Relaxed structures: Ir7Pt

One point defect at a time was put into Ir7Pt: Pt-on-Ir antisite (next to 10 Ir and 2 Pt); O interstitial. The perfect cell has 32 atoms. Its lattice was held, and the atoms relaxed.

Ir7Pt (Fm-3m), relaxed in r2SCAN:
{"group": "Fm-3m", "cell": {"a": 7.712}, "sites": [["Ir", "4a", 0, 0, 0], ["Ir", "24d", 0, 0.25, 0.25], ["Pt", "4b", 0, 0, 0.5]]}

Ir7Pt (Fm-3m), relaxed in PBEsol:
{"group": "Fm-3m", "cell": {"a": 7.682}, "sites": [["Ir", "4a", 0, 0, 0], ["Ir", "24d", 0, 0.25, 0.25], ["Pt", "4b", 0, 0, 0.5]]}

A neutral Pt-on-Ir antisite (next to 10 Ir and 2 Pt) in Ir7Pt (Fm-3m), 32-atom cell, relaxed in r2SCAN:
{"group": "Cmmm", "cell": {"a": 10.906, "b": 10.906, "c": 7.712}, "sites": [["Ir", "2a", 0, 0, 0], ["Ir", "2c", 0, 0.5, 0.5], ["Ir", "2d", 0, 0, 0.5], ["Ir", "4e", 0.25, 0.25, 0], ["Ir", "4f", 0.25, 0.25, 0.5], ["Ir", "4h", 0.2498, 0, 0.5], ["Ir", "4i", 0, 0.2477, 0], ["Ir", "16r", 0.125, 0.1249, 0.2501], ["Ir", "16r", 0.1258, 0.374, 0.2518], ["Pt", "2b", 0, 0.5, 0], ["Pt", "4g", 0.2481, 0, 0], ["Pt", "4j", 0, 0.2497, 0.5]]}

A neutral Pt-on-Ir antisite (next to 10 Ir and 2 Pt) in Ir7Pt (Fm-3m), 32-atom cell, relaxed in PBEsol:
{"group": "Cmmm", "cell": {"a": 10.864, "b": 10.864, "c": 7.682}, "sites": [["Ir", "2a", 0, 0, 0], ["Ir", "2c", 0, 0.5, 0.5], ["Ir", "2d", 0, 0, 0.5], ["Ir", "4e", 0.25, 0.25, 0], ["Ir", "4f", 0.25, 0.25, 0.5], ["Ir", "4h", 0.2498, 0, 0.5], ["Ir", "4i", 0, 0.2479, 0], ["Ir", "16r", 0.1249, 0.1249, 0.2501], ["Ir", "16r", 0.1258, 0.3741, 0.2517], ["Pt", "2b", 0, 0.5, 0], ["Pt", "4g", 0.2482, 0, 0], ["Pt", "4j", 0, 0.2497, 0.5]]}

A neutral O interstitial in Ir7Pt (Fm-3m), 32-atom cell, relaxed in r2SCAN:
{"group": "R3m", "cell": {"a": 10.906, "c": 13.357}, "sites": [["Ir", "3a", 0, 0, 0.0043], ["Ir", "9b", 0.0003, 0.5001, 0.0036], ["Ir", "9b", 0.0832, 0.1664, 0.1713], ["Ir", "9b", 0.0845, 0.169, 0.6737], ["Ir", "9b", 0.1676, 0.0838, 0.8374], ["Ir", "9b", 0.1932, 0.0966, 0.3304], ["Ir", "18c", 0.0848, 0.4175, 0.1706], ["Ir", "18c", 0.0868, 0.4168, 0.6703], ["O", "3a", 0, 0, 0.3759], ["Pt", "3a", 0, 0, 0.5225], ["Pt", "9b", 0.0044, 0.5022, 0.5008]]}

A neutral O interstitial in Ir7Pt (Fm-3m), 32-atom cell, relaxed in PBEsol:
{"group": "R3m", "cell": {"a": 10.864, "c": 13.306}, "sites": [["Ir", "3a", 0, 0, 0.0042], ["Ir", "9b", 0.0003, 0.5002, 0.0037], ["Ir", "9b", 0.0832, 0.1664, 0.1713], ["Ir", "9b", 0.0845, 0.169, 0.6737], ["Ir", "9b", 0.1674, 0.0837, 0.8374], ["Ir", "9b", 0.1929, 0.0965, 0.3305], ["Ir", "18c", 0.0847, 0.4175, 0.1706], ["Ir", "18c", 0.0867, 0.4168, 0.6703], ["O", "3a", 0, 0, 0.3759], ["Pt", "3a", 0, 0, 0.5223], ["Pt", "9b", 0.004, 0.502, 0.5009]]}
